Relaxed structures: InSbSe2Te

The amount of Sn in a sheet of InSbSe2Te was varied, by putting it in place of one Sb atom in cells of 35 and 20 atoms. In each cell the atoms and the in-plane lattice relaxed.

Sn substituting for Sb in a sheet of InSbSe2Te, 14.3% Sn, spin-polarized, relaxed in PBEsol (VASP):
35
Lattice="-10.149 3.5157 0 2.0298 -10.5472 0 0 0 19.9142" pbc="T T F"
Se -2.043 -8.211 6.637
Se -8.119 -4.688 6.595
Se -6.09 -1.157 6.637
Se -8.106 2.337 6.637
Se -4.034 -4.71 6.65
Se 0.007 -4.655 6.65
Se -2.062 -1.183 6.65
In 0.005 -9.369 7.908
In -6.097 -5.858 7.908
In -1.998 -5.872 7.948
In -8.116 -2.352 7.908
In -4.086 -2.365 7.948
In -0.005 -2.31 7.948
In -6.089 1.172 7.957
Te -0.004 -7.035 9.918
Te -6.091 -3.511 9.918
Te -10.144 3.514 9.918
Te -4.069 -7.027 9.972
Te -2.03 -3.516 9.98
Te -8.118 -0.011 9.972
Te -4.051 0.006 9.972
Sb -2.028 -8.204 11.969
Sn -8.119 -4.688 11.983
Sb -4.06 -4.685 11.99
Sb -0.002 -4.689 11.99
Sb -6.091 -1.173 11.969
Sb -2.028 -1.173 11.99
Sb -8.119 2.346 11.969
Se -0.005 -9.357 13.469
Se -6.102 -5.873 13.469
Se -2.072 -5.84 13.49
Se 0.005 -2.39 13.49
Se -8.101 -2.348 13.469
Se -4.022 -2.317 13.49
Se -6.089 1.172 13.467

Sn substituting for Sb in a sheet of InSbSe2Te, 25% Sn, spin-polarized, relaxed in PBEsol (VASP):
20
Lattice="8.1239 0 0 -4.0619 7.0355 0 0 0 19.9142" pbc="T T F"
Se 0 2.345 6.648
Se 4.062 2.343 6.641
Se -2.029 5.864 6.641
Se 2.029 5.864 6.641
In 2.034 1.171 7.934
In 6.09 1.171 7.934
In 0 4.694 7.934
In 4.062 4.69 7.943
Te 4.062 0 9.949
Te 2.035 3.52 9.953
Te 6.089 3.52 9.953
Te 4.062 7.031 9.953
Sn 0 2.345 11.944
Sb 4.062 2.345 11.986
Sb -2.031 5.863 11.986
Sb 2.031 5.863 11.986
Se 2.016 1.181 13.462
Se 6.108 1.181 13.462
Se 0 4.673 13.462
Se 4.062 4.69 13.492
